Relaxed structures: CoSi2

Biaxial strain was applied to CoSi2 in the (001) plane. Positive strain is tensile. The atoms and the rest of the lattice relaxed, so that the only stress is the imposed one.

CoSi2 (Fm-3m), -1.5% biaxial strain in the (001) plane, relaxed in PBE (VASP):
{"group": "I4/mmm", "cell": {"a": 3.732, "c": 5.469}, "sites": [["Co", "2a", 0, 0, 0], ["Si", "4d", 0, 0.5, 0.25]]}

CoSi2 (Fm-3m), -0.75% biaxial strain in the (001) plane, relaxed in PBE (VASP):
{"group": "I4/mmm", "cell": {"a": 3.76, "c": 5.412}, "sites": [["Co", "2a", 0, 0, 0], ["Si", "4d", 0, 0.5, 0.25]]}

CoSi2 (Fm-3m), +0.75% biaxial strain in the (001) plane, relaxed in PBE (VASP):
{"group": "I4/mmm", "cell": {"a": 3.817, "c": 5.307}, "sites": [["Co", "2a", 0, 0, 0], ["Si", "4d", 0, 0.5, 0.25]]}

CoSi2 (Fm-3m), +1.5% biaxial strain in the (001) plane, relaxed in PBE (VASP):
{"group": "I4/mmm", "cell": {"a": 3.846, "c": 5.26}, "sites": [["Co", "2a", 0, 0, 0], ["Si", "4d", 0, 0.5, 0.25]]}

CoSi2 (Fm-3m), +1.5% biaxial strain in the (001) plane, other dimensions held, relaxed in PBE (VASP):
{"group": "I4/mmm", "cell": {"a": 3.846, "c": 5.358}, "sites": [["Co", "2a", 0, 0, 0], ["Si", "4d", 0, 0.5, 0.25]]}
